Relaxed structures: TiMoN2

Biaxial strain was applied to TiMoN2 in the (100) plane. Positive strain is tensile. Indices refer to the conventional cell of the ordered crystal (Pmm2). On the hexagonal axes of the simpler crystal in which Ti and Mo aren't told apart, (100) is of the type {0001}. The atoms and the rest of the lattice relaxed, so that the only stress is the imposed one.

TiMoN2 (Pmm2), -1% biaxial strain in the (100) plane, relaxed in PBEsol (VASP):
{"group": "Pmm2", "cell": {"a": 2.762, "b": 2.817, "c": 4.861}, "sites": [["Mo", "1a", 0, 0, 0.0032], ["N", "1c", 0.5, 0, 0.3348], ["N", "1d", 0.5, 0.5, 0.8299], ["Ti", "1b", 0, 0.5, 0.4988]]}

TiMoN2 (Pmm2), +1% biaxial strain in the (100) plane, relaxed in PBEsol (VASP):
{"group": "Pmm2", "cell": {"a": 2.742, "b": 2.874, "c": 4.959}, "sites": [["Mo", "1a", 0, 0, 0.0034], ["N", "1c", 0.5, 0, 0.3341], ["N", "1d", 0.5, 0.5, 0.8305], ["Ti", "1b", 0, 0.5, 0.4987]]}

TiMoN2 (Pmm2), +2% biaxial strain in the (100) plane, relaxed in PBEsol (VASP):
{"group": "Pmm2", "cell": {"a": 2.734, "b": 2.902, "c": 5.008}, "sites": [["Mo", "1a", 0, 0, 0.0035], ["N", "1c", 0.5, 0, 0.3337], ["N", "1d", 0.5, 0.5, 0.8309], ["Ti", "1b", 0, 0.5, 0.4986]]}

TiMoN2 (Pmm2), +2% biaxial strain in the (100) plane, other dimensions held, relaxed in PBEsol (VASP):
{"group": "Pmm2", "cell": {"a": 2.752, "b": 2.902, "c": 5.008}, "sites": [["Mo", "1a", 0, 0, 0.0036], ["N", "1c", 0.5, 0, 0.3334], ["N", "1d", 0.5, 0.5, 0.831], ["Ti", "1b", 0, 0.5, 0.4987]]}
